Mg2PSb3 (Cmc21)

This crystal was derived from Mg2PN3 (Cmc21) by replacing N by Sb.

The geometry is from r2SCAN (our DFT code, 500 eV cutoff) under symmetry constraints. Values from the hybrid HSE06 (VASP), PBEsol (our DFT code) and the machine-learned potential MACE-MPA-0 follow a separate relaxation.

Computing times, on virtual CPUs of a shared AMD EPYC server
Method | k-points | One run
r2SCAN (our DFT code) | 5×5×5 | 2.5 min on 1 CPU
PBEsol (our DFT code) | 5×5×5 | 3.3 min on 1 CPU
r2SCAN+D4 (our DFT code) | 5×5×5 | 78 s on 1 CPU
r2SCANh (our DFT code) | 3×3×3 | 2.7 min on 2 CPUs
HSE06 (VASP) | 3×3×3 | not given
MACE-MPA-0 | n/a | under 1 s on 1 CPU
One run is the wall time to compute the 12-atom cell from scratch, at fixed geometry with those k-points, plus any analysis of its bands, orbitals and charges, which differs between methods. Semilocal runs correct the energies, forces and stresses of r2SCANh (our DFT code) and HSE06 (VASP) for a coarse k-mesh, and a single run's time leaves them out.

Spin-orbit coupling is left out of the properties listed below, though the crystal holds Sb. The formation energy's elemental references include orthorhombic P. The HSE06 k-mesh is coarse, which can put its gap about 0.05 eV off.

data_Mg2PSb3
_symmetry_space_group_name_H-M 'Cmc21'
_symmetry_Int_Tables_number 36
_cell_length_a 13.56
_cell_length_b 7.678
_cell_length_c 7.191
_cell_angle_alpha 90
_cell_angle_beta 90
_cell_angle_gamma 90
loop_
_atom_site_label
_atom_site_fract_x
_atom_site_fract_y
_atom_site_fract_z
Sb1 0 0.6665 0.1138
Sb2 0.1537 0.2048 0.0859
Mg1 0.1666 0.145 0.4706
P1 0 0.6419 0.4794

Mg has 4 Sb at 2.81 to 2.87 Å.

Property | r2SCAN | HSE06 | PBEsol | MACE-MPA-0
Band gap (eV) | 0.35 | 0.67 | 0.13 | n/a
Formation energy (eV/atom) | −0.098 | −0.081 | 0.016 | −0.026
Volume per atom (Å³) | 31.20 | 31.00 | 30.55 | 31.45
Harmonic-mean electron mass (m_e) | 0.433 | 0.418 | n/a | n/a
Harmonic-mean hole mass (m_e) | 0.18 | 0.19 | n/a | n/a
Highest TO phonon at Γ (cm⁻¹) | 328 | n/a | 326 | 319

In r2SCAN the gap is indirect; the valence edge is mainly Sb p.

At 0 K, r2SCAN finds no imaginary vibration at the zone centre, though PBEsol finds a vibration that is very soft or unstable.